Trigonal RbAgSiBr6 from first principles

RbAgSiBr6 was derived from RbAgSiF6 (P312) by replacing F by Br.

We optimised the atoms and lattice with plane-wave PBEsol in VASP, keeping the symmetry. For comparison we relaxed it with the hybrid HSE06 (VASP) and the machine-learned potential SevenNet-0+D3(BJ).

Computing times, on virtual CPUs of a shared Intel Xeon server
Method | k-points | One run
PBEsol (VASP) | 4×4×4 | 4.2 min on 1 CPU
r2SCAN (VASP) | 4×4×4 | 4.4 min on 4 CPUs
rMS-RPBEl (VASP) | 4×4×4 | 3.5 min on 4 CPUs
HSE06 (VASP) | 3×3×3 | 2.6 min on 16 CPUs
SevenNet-0+D3(BJ) | n/a | under 1 s on 1 CPU
One run is the wall time to compute the 9-atom cell from scratch, at fixed geometry with those k-points, plus any analysis of its bands, orbitals and charges, which differs between methods. Semilocal runs correct the energies, forces and stresses of HSE06 (VASP) for a coarse k-mesh, and a single run's time leaves them out.

The formation energy's elemental references include the Br2 molecule. The HSE06 k-mesh is coarse, which can put its gap about 0.1 eV off.

data_RbAgSiBr6
_symmetry_space_group_name_H-M 'P312'
_symmetry_Int_Tables_number 149
_cell_length_a 6.89
_cell_length_b 6.89
_cell_length_c 7.398
_cell_angle_alpha 90
_cell_angle_beta 90
_cell_angle_gamma 120
loop_
_atom_site_label
_atom_site_fract_x
_atom_site_fract_y
_atom_site_fract_z
Br1 0.656 0.0433 0.3102
Si1 0.6667 0.3333 0.5
Rb1 0 0 0
Ag1 0.3333 0.6667 0.5

Rb has 6 Br at 3.42 Å; Si has 6 Br at 2.41 Å; Ag has 6 Br at 2.81 Å.

Band gap (eV): PBEsol gives 1.46, HSE06 gives 2.89
Formation energy (eV/atom): PBEsol gives −0.926, HSE06 gives −0.940, SevenNet-0+D3(BJ) gives −1.005
Volume per atom (Å³): PBEsol gives 33.79, HSE06 gives 35.61, SevenNet-0+D3(BJ) gives 33.11
Bulk modulus (GPa): PBEsol gives 14
Harmonic-mean electron mass (m_e): PBEsol gives 0.687, HSE06 gives 0.688
Shear modulus (GPa): PBEsol gives 4

In PBEsol the gap is nearly direct; the valence edge is mainly Br p and Ag d; the conduction edge is mainly Br p and Si s. rMS-RPBEl in the program VASP disagrees on the harmonic-mean electron mass, giving 0.974 m_e.

At 0 K, PBEsol finds a vibration that is very soft or unstable, though r2SCAN in the program VASP finds no imaginary vibration at the zone centre.